Relaxed structures: LaYO3

Films of LaYO3 with (010) faces were cut to different thicknesses. Each has the bulk's composition, and bare surfaces. Indices refer to the conventional cell of the ordered crystal (P21/m). The in-plane lattice was held at the bulk's, and all atoms relaxed.

The (010) surface of LaYO3 (P21/m), 3.7 Å film, relaxed in LDA (Quantum ESPRESSO):
10
Lattice="6.5782 0 0 -0.0575 5.7789 0 0 0 14.8673" pbc="T T F"
O 2.83 3.541 6.258
La 0.597 4.276 6.508
O 0.631 1.983 6.63
O 4.694 0.275 6.927
Y 2.793 1.453 6.893
O 1.827 5.504 7.94
Y 3.728 4.325 7.974
O 5.89 3.796 8.237
La 5.924 1.503 8.359
O 3.691 2.237 8.609

The (010) surface of LaYO3 (P21/m), 5.6 Å film, relaxed in LDA (Quantum ESPRESSO):
15
Lattice="6.5782 0 0 -0.0575 5.7789 0 0 0 16.7347" pbc="T T F"
O 0.649 1.878 6.312
La 0.505 4.087 6.351
O 2.607 3.72 6.504
Y 2.831 1.484 6.726
O 4.602 0.137 6.845
O 1.947 0.243 8.367
La 6.034 1.25 8.367
O 3.88 2.294 8.367
O 6.157 3.809 8.367
Y 3.737 4.47 8.367
O 4.602 0.137 9.889
Y 2.831 1.484 10.009
O 2.607 3.72 10.23
O 0.649 1.878 10.423
La 0.505 4.087 10.383

The (010) surface of LaYO3 (P21/m), 7.5 Å film, relaxed in LDA (Quantum ESPRESSO):
20
Lattice="6.5782 0 0 -0.0575 5.7789 0 0 0 18.602" pbc="T T F"
O 2.657 3.42 6.318
La 0.481 4.086 6.438
O 0.516 1.84 6.481
Y 2.679 1.275 6.745
O 4.531 0.041 6.831
O 1.62 5.447 8.039
Y 3.644 4.19 8.077
La 5.859 1.296 8.346
O 5.857 3.715 8.304
O 3.614 1.972 8.467
O 2.907 3.807 10.135
O 0.664 2.064 10.298
La 0.661 4.483 10.256
Y 2.876 1.588 10.525
O 4.901 0.332 10.563
O 1.99 5.738 11.771
Y 3.842 4.503 11.857
O 6.004 3.939 12.121
La 6.039 1.693 12.164
O 3.863 2.358 12.284
